Relaxed structures: BaIn2

A uniaxial stress strained BaIn2 along [110]. Positive strain is tensile. The atoms and the rest of the lattice relaxed, so that the only stress is the imposed one.

BaIn2 (P4/nmm), -1.5% uniaxial strain along [110], relaxed in PBEsol (doubtful: the k-mesh, or the interpolation on it, may be too coarse):
{"group": "Cmme", "cell": {"a": 6.902, "b": 6.938, "c": 8.248}, "sites": [["Ba", "4g", 0, 0.25, 0.3184], ["In", "4a", 0.25, 0, 0], ["In", "4g", 0, 0.25, 0.7766]]}

BaIn2 (P4/nmm), -3% uniaxial strain along [110], relaxed in PBEsol:
{"group": "Cmme", "cell": {"a": 6.797, "b": 6.945, "c": 8.289}, "sites": [["Ba", "4g", 0, 0.25, 0.3198], ["In", "4a", 0.25, 0, 0], ["In", "4g", 0, 0.25, 0.7772]]}

BaIn2 (P4/nmm), -4.5% uniaxial strain along [110], relaxed in PBEsol:
{"group": "Cmme", "cell": {"a": 6.692, "b": 6.953, "c": 8.331}, "sites": [["Ba", "4g", 0, 0.25, 0.3213], ["In", "4a", 0.25, 0, 0], ["In", "4g", 0, 0.25, 0.7778]]}

BaIn2 (P4/nmm), -4.5% uniaxial strain along [110], other dimensions held, relaxed in PBEsol:
{"group": "Cmme", "cell": {"a": 6.692, "b": 7.007, "c": 8.113}, "sites": [["Ba", "4g", 0, 0.25, 0.3221], ["In", "4a", 0.25, 0, 0], ["In", "4g", 0, 0.25, 0.775]]}
